Relaxed structures: InSiS3

Sheets with different numbers of (001) layers were taken from layered InSiS3, stacked as in the bulk. Indices refer to the conventional cell of the ordered crystal (C2/m). Each sheet stands free in vacuum, and its atoms and in-plane lattice relaxed.

InSiS3 (C2/m), relaxed in rev-vdW-DF2 (VASP):
{"group": "C2/m", "cell": {"a": 11.928, "b": 3.543, "c": 10.426, "beta": 92.64}, "sites": [["In", "4i", 0.0912, 0, 0.0898], ["S", "4i", 0.069, 0.5, 0.271], ["S", "4i", 0.1485, 0, 0.5857], ["S", "4i", 0.192, 0.5, 0.8852], ["Si", "4i", 0.1092, 0.5, 0.7013]]}

InSiS3 (C2/m), relaxed in HSE06+D3 (VASP) (doubtful: it relaxed to a cell whose proportions differ from the given one's by over 8%):
{"group": "C2/m", "cell": {"a": 11.698, "b": 3.51, "c": 11.217, "beta": 97.08}, "sites": [["In", "4i", 0.07, 0, 0.1109], ["S", "4i", 0.051, 0.5, 0.27], ["S", "4i", 0.1548, 0, 0.5974], ["S", "4i", 0.2154, 0.5, 0.8794], ["Si", "4i", 0.1294, 0.5, 0.7067]]}

A sheet of InSiS3 (C2/m), 1 layer, relaxed in r2SCAN+D3(BJ) (VASP):
10
Lattice="3.5183 0 0 -1.7591 5.904 0 0 0 21.629" pbc="T T F"
S 1.759 3.95 6.487
Si 0 4.437 7.69
S 1.759 0.65 8.004
S 0 3.548 9.589
In 0 1.012 9.858
In 1.759 4.892 11.771
S 1.759 2.356 12.04
S 0 5.254 13.625
Si 1.759 1.467 13.939
S 0 1.954 15.142

A sheet of InSiS3 (C2/m), 1 layer, relaxed in rev-vdW-DF2 (VASP):
10
Lattice="3.5322 0 0 -1.7661 5.929 0 0 0 21.629" pbc="T T F"
S 1.766 3.944 6.46
Si 0 4.451 7.676
S 1.766 0.66 7.969
S 0 3.577 9.599
In 0 1.015 9.848
In 1.766 4.914 11.781
S 1.766 2.352 12.03
S 0 5.269 13.66
Si 1.766 1.478 13.953
S 0 1.985 15.169

A sheet of InSiS3 (C2/m), 1 layer, relaxed in HSE06+D3 (VASP) (doubtful: this method may have relaxed the cell to another structure than the given one):
10
Lattice="3.5084 0 0 -1.7542 5.8403 0 0 0 21.629" pbc="T T F"
S 1.754 3.485 6.316
Si 0 3.927 7.539
S 1.754 0.228 7.807
S 0 3.161 9.465
In 0 0.666 9.581
In 1.754 5.175 12.048
S 1.754 2.679 12.164
S 0 5.612 13.822
Si 1.754 1.914 14.09
S 0 2.355 15.313

A sheet of InSiS3 (C2/m), 2 layers, relaxed in r2SCAN+D3(BJ) (VASP):
20
Lattice="3.5204 0 0 -1.7602 5.9197 0 0 0 32.0238" pbc="T T F"
S 1.76 3.947 6.463
Si 0 4.435 7.664
S 1.76 0.63 7.983
S 0 3.531 9.556
In 0 0.989 9.84
In 1.76 4.85 11.716
S 1.76 2.308 11.983
S 0 5.212 13.576
Si 1.76 1.409 13.878
S 0 1.916 15.068
S 1.76 4.447 16.956
Si 0 4.954 18.146
S 1.76 1.15 18.448
S 0 4.055 20.041
In 0 1.513 20.308
In 1.76 5.374 22.184
S 1.76 2.832 22.467
S 0 5.733 24.041
Si 1.76 1.928 24.36
S 0 2.416 25.561

A sheet of InSiS3 (C2/m), 2 layers, relaxed in rev-vdW-DF2 (VASP):
20
Lattice="3.5379 0 0 -1.769 5.9455 0 0 0 32.0238" pbc="T T F"
S 1.769 3.913 6.454
Si 0 4.42 7.668
S 1.769 0.612 7.965
S 0 3.535 9.587
In 0 0.968 9.846
In 1.769 4.859 11.755
S 1.769 2.292 11.999
S 0 5.216 13.639
Si 1.769 1.411 13.92
S 0 1.938 15.125
S 1.769 4.452 16.899
Si 0 4.98 18.104
S 1.769 1.175 18.384
S 0 4.099 20.025
In 0 1.531 20.268
In 1.769 5.423 22.178
S 1.769 2.855 22.437
S 0 5.779 24.059
Si 1.769 1.971 24.356
S 0 2.478 25.57
